Relaxed structures: Hf3Ti2C5

In Hf3Ti2C5, one Ti atom in 6 was replaced by Nb, Ag or Ta. All runs used one cell of 30 atoms, in which the atoms and the lattice relaxed.

Hf3Ti2C5 (C2/m), relaxed in r2SCAN:
{"group": "C2/m", "cell": {"a": 5.549, "b": 16.002, "c": 3.204, "beta": 125.23}, "sites": [["C", "2c", 0, 0, 0.5], ["C", "4h", 0, 0.1961, 0.5], ["C", "4h", 0, 0.4002, 0.5], ["Hf", "2b", 0, 0.5, 0], ["Hf", "4g", 0, 0.3004, 0], ["Ti", "4g", 0, 0.0986, 0]]}

Hf3Ti2C5 (C2/m), relaxed in PBEsol:
{"group": "C2/m", "cell": {"a": 5.506, "b": 15.879, "c": 3.18, "beta": 125.24}, "sites": [["C", "2c", 0, 0, 0.5], ["C", "4h", 0, 0.1959, 0.5], ["C", "4h", 0, 0.4002, 0.5], ["Hf", "2b", 0, 0.5, 0], ["Hf", "4g", 0, 0.3003, 0], ["Ti", "4g", 0, 0.0986, 0]]}

Nb substituting for Ti in Hf3Ti2C5 (C2/m), 1 in 6, relaxed in r2SCAN:
30
Lattice="-3.2095 -4.5377 0 6.4182 -4.5373 0 -1.6047 -2.2689 8.0148" pbc="T T T"
C 4.814 -4.537 0.003
Ti 3.197 -9.073 1.582
C 0 -6.81 1.599
C 3.209 -6.806 1.601
Nb 0 -4.538 1.577
Ti 3.221 -4.539 1.582
C 0 -2.265 1.599
C 1.604 -9.075 3.143
Hf -1.605 -6.806 3.21
Hf 1.61 -6.812 3.205
Hf 4.808 -6.801 3.205
C -1.61 -4.537 3.153
C 1.61 -4.538 3.153
Hf 3.208 -9.074 4.819
Hf 0 -4.538 4.826
Hf 3.21 -4.539 4.819
C -0.001 -6.807 4.871
C 3.209 -6.806 4.869
C 0.001 -2.269 4.871
C 1.604 -9.075 6.416
Ti -1.605 -6.806 6.419
Ti 1.605 -6.808 6.432
Ti 4.812 -6.805 6.432
C -1.606 -4.537 6.414
C 1.605 -4.538 6.414
Hf 0.006 -9.082 8.009
Hf 3.202 -9.068 8.009
C -3.217 -6.806 8.008
C 0.007 -6.807 8.008
Hf 0 -4.538 8.004

Nb substituting for Ti in Hf3Ti2C5 (C2/m), 1 in 6, relaxed in PBEsol:
30
Lattice="-3.1861 -4.504 0 6.371 -4.5031 0 -1.5931 -2.252 7.9546" pbc="T T T"
C 4.778 -4.503 0.002
Ti 3.175 -9.006 1.569
C 0 -6.763 1.587
C 3.185 -6.755 1.588
Nb 0 -4.504 1.565
Ti 3.196 -4.505 1.569
C 0 -2.244 1.587
C 1.592 -9.007 3.117
C -1.601 -4.503 3.127
C 1.6 -4.504 3.127
Hf -1.593 -6.756 3.187
Hf 1.597 -6.76 3.183
Hf 4.773 -6.75 3.183
Hf 3.183 -9.006 4.781
C -0.001 -6.756 4.837
C 3.185 -6.755 4.837
Hf 0 -4.504 4.787
Hf 3.187 -4.505 4.781
C 0 -2.252 4.837
C 1.592 -9.007 6.368
Ti -1.593 -6.756 6.374
Ti 1.594 -6.757 6.384
Ti 4.776 -6.754 6.384
C -1.595 -4.504 6.367
C 1.594 -4.504 6.367
Hf 0.005 -9.014 7.949
Hf 3.179 -9.001 7.949
C -3.195 -6.755 7.945
C 0.008 -6.757 7.945
Hf 0 -4.504 7.944

Ag substituting for Ti in Hf3Ti2C5 (C2/m), 1 in 6, relaxed in r2SCAN:
30
Lattice="-3.2141 -4.5841 0 6.4251 -4.5819 0 -1.6071 -2.2921 8.0076" pbc="T T T"
Hf 1.591 -6.875 0.008
Hf -1.593 -2.292 0.008
Hf 1.606 -2.291 0.01
C -0.01 -7.094 1.601
C 3.212 -6.874 1.6
Ti -3.213 -4.581 1.584
Ag -0.001 -4.583 1.576
Ti 3.21 -4.585 1.584
C 0.008 -2.072 1.601
C 1.604 -9.166 3.168
Hf -1.608 -6.875 3.191
Hf 1.592 -6.88 3.196
C -1.666 -4.569 3.213
C 1.664 -4.598 3.213
Hf -1.594 -2.287 3.196
Hf 3.205 -9.17 4.817
C 0.002 -6.865 4.844
Hf -0.001 -4.583 4.802
Hf 3.218 -4.579 4.817
C -0.004 -2.302 4.844
C 3.212 -6.874 4.877
C 1.604 -9.166 6.403
Ti -1.608 -6.875 6.446
Ti 1.617 -6.872 6.43
Ti 4.806 -6.877 6.43
C -1.607 -4.601 6.424
C 1.605 -4.565 6.424
C -3.271 -6.863 7.918
C 0.054 -6.887 7.918
C 3.212 -6.874 7.971

Ag substituting for Ti in Hf3Ti2C5 (C2/m), 1 in 6, relaxed in PBEsol:
30
Lattice="-3.1918 -4.5411 0 6.3796 -4.5383 0 -1.5959 -2.2705 7.9492" pbc="T T T"
Hf 1.581 -6.808 0.007
Hf -1.583 -2.272 0.007
Hf 1.595 -2.27 0.01
Ti 3.181 -9.068 1.57
C -0.008 -7.003 1.59
C 3.189 -6.809 1.588
Ti 3.196 -4.55 1.57
Ag -0.001 -4.54 1.562
C 0.005 -2.077 1.59
C 1.593 -9.08 3.135
Hf -1.597 -6.811 3.17
Hf 1.582 -6.813 3.177
C 1.65 -4.552 3.179
C -1.653 -4.528 3.179
Hf -1.584 -2.267 3.177
Hf 3.183 -9.082 4.781
C 0 -6.802 4.815
C 3.189 -6.809 4.842
Hf -0.001 -4.54 4.769
Hf 3.194 -4.536 4.781
C -0.003 -2.278 4.815
C 1.593 -9.08 6.358
Ti -1.597 -6.811 6.393
Ti 1.603 -6.805 6.382
Ti 4.774 -6.813 6.382
C -1.596 -4.554 6.376
C 1.593 -4.526 6.376
C -3.248 -6.802 7.868
C 0.054 -6.82 7.868
C 3.189 -6.809 7.922

Ta substituting for Ti in Hf3Ti2C5 (C2/m), 1 in 6, relaxed in r2SCAN:
30
Lattice="-3.2081 -4.5368 0 6.4157 -4.5364 0 -1.6041 -2.2684 8.0122" pbc="T T T"
C -1.604 -4.536 0.001
C 1.604 -4.537 0.001
C 4.812 -4.537 0.005
Ti 3.195 -9.071 1.581
C 0 -6.795 1.599
C 3.208 -6.805 1.6
Ta 0 -4.537 1.577
Ti 3.221 -4.539 1.581
C -0.001 -2.278 1.599
C 1.604 -9.073 3.14
C -1.603 -4.537 3.145
C 1.603 -4.537 3.145
Hf -1.604 -6.805 3.209
Hf 1.61 -6.81 3.204
Hf 4.806 -6.799 3.204
Hf -3.208 -4.536 4.816
Hf 0 -4.537 4.826
Hf 3.207 -4.538 4.816
C -0.002 -6.806 4.87
C 3.208 -6.805 4.868
C 0.001 -2.267 4.87
C 1.604 -9.073 6.413
Ti -1.604 -6.805 6.417
Ti 1.603 -6.806 6.43
C -1.605 -4.535 6.411
C 1.605 -4.539 6.411
Ti -1.604 -2.267 6.43
Hf 0.006 -9.08 8.006
Hf 3.201 -9.066 8.006
Hf 0 -4.537 8.001

Ta substituting for Ti in Hf3Ti2C5 (C2/m), 1 in 6, relaxed in PBEsol:
30
Lattice="-3.1853 -4.5035 0 6.3694 -4.5026 0 -1.5927 -2.2518 7.9534" pbc="T T T"
C 4.777 -4.503 0.003
Ti 3.173 -9.005 1.568
C 0 -6.752 1.587
C 3.184 -6.755 1.588
Ta 0 -4.503 1.565
Ti 3.196 -4.504 1.568
C -0.001 -2.255 1.587
C 1.592 -9.006 3.115
C -1.596 -4.503 3.122
C 1.595 -4.504 3.122
Hf -1.593 -6.755 3.187
Hf 1.597 -6.76 3.183
Hf 4.771 -6.749 3.183
Hf 3.184 -9.005 4.779
C -0.001 -6.755 4.837
C 3.184 -6.755 4.836
Hf 0 -4.503 4.788
Hf 3.185 -4.504 4.779
C 0 -2.251 4.837
C 1.592 -9.006 6.366
Ti -1.593 -6.755 6.372
Ti 1.592 -6.756 6.384
Ti 4.776 -6.753 6.384
C -1.594 -4.502 6.365
C 1.593 -4.504 6.365
Hf 0.005 -9.013 7.948
Hf 3.178 -9 7.948
Hf 0 -4.503 7.943
C -3.189 -6.754 7.95
C 0.003 -6.756 7.95
